TaVN2 (Cmc21)

This crystal was modelled from TaWN2 (Cmc21; itself made from WN by substitution) by replacing W by V.

The DFT code relaxed the cell in r2SCAN, with the DFT code's soft PAW datasets, plane waves to 500 eV, Gaussian smearing of 0.1 eV. A copy was also relaxed with PBEsol, the machine-learned potential PET-OMat-S and the hybrid HSEsol.

Computing times, on virtual CPUs of a shared AMD EPYC server
Method | k-points | One run
r2SCAN | 10×10×8 | 73 s on 1 CPU
PBEsol | 10×10×8 | 47 s on 1 CPU
r2SCAN+SOC | 10×10×8 | 94 s on 2 CPUs
HSE06 | 10×10×8 | 63 s on 8 CPUs
HSEsol | 10×10×8 | 57 s on 8 CPUs
PET-OMat-S | n/a | under 1 s on 1 CPU
PBEsol+DMFT (w2dynamics) | 10×10×8 | not given
One run is the wall time to compute the 8-atom cell from scratch, at fixed geometry with those k-points, plus any analysis of its bands, orbitals and charges, which differs between methods. DMFT's k-points and times are for primitive cells, which can have fewer atoms, and one run covers its bands and all the iterations of its loop.

HSEsol is HSE06's screened hybrid on PBEsol in place of PBE.

{"space_group": "Cmc21 (No. 36)", "abc_angstrom": [5.525, 5.694, 4.944], "angles": [90, 90, 90], "sites": [["N", "8b", 0.2478, 0.1229, 0.1672], ["Ta", "4a", 0, 0.3706, 0.0012], ["V", "4a", 0, 0.1236, 0.4979]]}

Ta has 6 N at 2.13 to 2.16 Å; V has 6 N at 2.13 to 2.17 Å.

Property | r2SCAN | PBEsol | PET-OMat-S | HSEsol
Formation energy (eV/atom) | −1.328 | −1.329 | −1.207 | n/a
Volume per atom (Å³) | 9.72 | 9.58 | 9.85 | 9.41
Bulk modulus (GPa) | n/a | 356 | 337 | n/a
Shear modulus (GPa) | n/a | 249 | 226 | n/a
Debye temperature from elasticity (K) | n/a | 729 | 699 | n/a
Highest TO phonon at Γ (cm⁻¹) | n/a | 679 | 661 | n/a

It has no band gap in r2SCAN. It has none in HSE06 or HSEsol either. Dynamical mean-field theory (PBEsol+DMFT in w2dynamics; U = 5.8 eV and J = 0.64 eV on V d; a static U of 6 eV on N p) describes the paramagnet at 600 K. Such results depend on U and J, and some true Mott insulators stay metals. The paramagnet is a Fermi liquid. It has a mass enhancement of 1.2 and no large unscreened d moment.

At 0 K, PBEsol finds no imaginary vibration at the zone centre.